Relaxed structures: InTaO4

In InTaO4, every O atom was replaced by Se or Te. Each began in the structure of InTaO4, and the atoms and the lattice relaxed within its symmetry.

InTaO4 (P2/c), relaxed in AM05 (VASP):
{"group": "P2/c", "cell": {"a": 4.846, "b": 5.816, "c": 5.171, "beta": 91.3}, "sites": [["In", "2e", 0, 0.1758, 0.75], ["O", "4g", 0.24, 0.1215, 0.0999], ["O", "4g", 0.2866, 0.3968, 0.5645], ["Ta", "2f", 0.5, 0.3287, 0.25]]}

InTaO4 (P2/c), relaxed in MS-B86bl (VASP):
{"group": "P2/c", "cell": {"a": 4.884, "b": 5.856, "c": 5.202, "beta": 91.35}, "sites": [["In", "2e", 0, 0.1777, 0.75], ["O", "4g", 0.2406, 0.1217, 0.1006], ["O", "4g", 0.2871, 0.3966, 0.5628], ["Ta", "2f", 0.5, 0.327, 0.25]]}

InTaO4 (P2/c), relaxed in HISS+SOC (our DFT code):
{"group": "P2/c", "cell": {"a": 4.81, "b": 5.761, "c": 5.142, "beta": 91.33}, "sites": [["In", "2e", 0, 0.176, 0.75], ["O", "4g", 0.2396, 0.1216, 0.0989], ["O", "4g", 0.2863, 0.3959, 0.5644], ["Ta", "2f", 0.5, 0.3275, 0.25]]}

InTaSe4 (P2/c), relaxed in MS-B86bl (VASP):
{"group": "P2/c", "cell": {"a": 5.992, "b": 7.806, "c": 6.528, "beta": 92.74}, "sites": [["In", "2e", 0, 0.177, 0.75], ["Se", "4g", 0.2521, 0.1177, 0.0973], ["Se", "4g", 0.2656, 0.4116, 0.5581], ["Ta", "2f", 0.5, 0.3433, 0.25]]}

InTaSe4 (P2/c), relaxed in r2SCAN+D3(BJ)-ATM (our DFT code):
{"group": "P2/c", "cell": {"a": 5.931, "b": 7.649, "c": 6.516, "beta": 92.87}, "sites": [["In", "2e", 0, 0.1537, 0.75], ["Se", "4g", 0.256, 0.4038, 0.5593], ["Se", "4g", 0.2595, 0.1194, 0.0926], ["Ta", "2f", 0.5, 0.3605, 0.25]]}

InTaSe4 (P2/c), relaxed in HSE06 (our DFT code):
{"group": "P2/c", "cell": {"a": 5.973, "b": 7.722, "c": 6.485, "beta": 92.96}, "sites": [["In", "2e", 0, 0.1737, 0.75], ["Se", "4g", 0.2529, 0.1169, 0.0951], ["Se", "4g", 0.2631, 0.4095, 0.558], ["Ta", "2f", 0.5, 0.3464, 0.25]]}

InTaSe4 (P2/c), relaxed in HISS+SOC (our DFT code):
{"group": "P2/c", "cell": {"a": 5.955, "b": 7.693, "c": 6.446, "beta": 93.13}, "sites": [["In", "2e", 0, 0.1777, 0.75], ["Se", "4g", 0.2515, 0.1161, 0.0938], ["Se", "4g", 0.2641, 0.4094, 0.5579], ["Ta", "2f", 0.5, 0.3437, 0.25]]}

InTaTe4 (P2/c), relaxed in PBEsol (our DFT code):
{"group": "P2/c", "cell": {"a": 6.108, "b": 8.35, "c": 7.069, "beta": 92.01}, "sites": [["In", "2e", 0, 0.1481, 0.75], ["Ta", "2f", 0.5, 0.3685, 0.25], ["Te", "4g", 0.237, 0.4122, 0.5572], ["Te", "4g", 0.2802, 0.1186, 0.0872]]}

InTaTe4 (P2/c), relaxed in AM05 (VASP):
{"group": "P2/c", "cell": {"a": 6.133, "b": 8.394, "c": 7.075, "beta": 92.21}, "sites": [["In", "2e", 0, 0.1538, 0.75], ["Ta", "2f", 0.5, 0.3651, 0.25], ["Te", "4g", 0.2406, 0.4141, 0.5566], ["Te", "4g", 0.2772, 0.1184, 0.0891]]}

InTaTe4 (P2/c), relaxed in MS-B86bl (VASP):
{"group": "P2/c", "cell": {"a": 6.189, "b": 8.507, "c": 7.111, "beta": 92.56}, "sites": [["In", "2e", 0, 0.1654, 0.75], ["Ta", "2f", 0.5, 0.3575, 0.25], ["Te", "4g", 0.2472, 0.4175, 0.5557], ["Te", "4g", 0.2716, 0.1173, 0.0914]]}

InTaTe4 (P2/c), relaxed in r2SCAN+D3(BJ)-ATM (our DFT code):
{"group": "P2/c", "cell": {"a": 6.271, "b": 8.374, "c": 7.073, "beta": 92.4}, "sites": [["In", "2e", 0, 0.1584, 0.75], ["Ta", "2f", 0.5, 0.3591, 0.25], ["Te", "4g", 0.2495, 0.4108, 0.5589], ["Te", "4g", 0.2653, 0.1179, 0.0917]]}

InTaTe4 (P2/c), relaxed in HSE06 (our DFT code):
{"group": "P2/c", "cell": {"a": 6.346, "b": 8.536, "c": 6.977, "beta": 93.6}, "sites": [["In", "2e", 0, 0.1871, 0.75], ["Ta", "2f", 0.5, 0.3453, 0.25], ["Te", "4g", 0.2572, 0.1154, 0.0945], ["Te", "4g", 0.2593, 0.4185, 0.5551]]}
